Relaxed structures: Cu2CdGeS3Te

In Cu2CdGeS3Te, a fraction x of the Cu atoms was replaced by Au. Every composition used one cell of 8 atoms with 2 of these sites, and the atoms and the lattice relaxed.

Au2CdGeS3Te (Cm), relaxed in r2SCAN (doubtful: two programs disagree under PBEsol):
{"group": "Cm", "cell": {"a": 8.473, "b": 8.054, "c": 7.194, "beta": 125.64}, "sites": [["Au", "4b", 0.0834, 0.1938, 0.0292], ["Cd", "2a", 0.4608, 0.5, 0.5327], ["Ge", "2a", 0.476, 0, 0.5267], ["S", "2a", 0.1452, 0, 0.3189], ["S", "4b", 0.1257, 0.2742, 0.749], ["Te", "2a", 0.0578, 0.5, 0.2307]]}

Au2CdGeS3Te (Cm), relaxed in PBEsol (doubtful: two programs disagree under PBEsol):
{"group": "Cm", "cell": {"a": 8.32, "b": 8.055, "c": 6.915, "beta": 125.46}, "sites": [["Au", "4b", 0.4562, 0.3044, 0.0106], ["Cd", "2a", 0.0718, 0.5, 0.5501], ["Ge", "2a", 0.0422, 0, 0.5239], ["S", "2a", 0.1749, 0, 0.315], ["S", "4b", 0.1223, 0.2243, 0.7665], ["Te", "2a", 0.1614, 0.5, 0.2224]]}
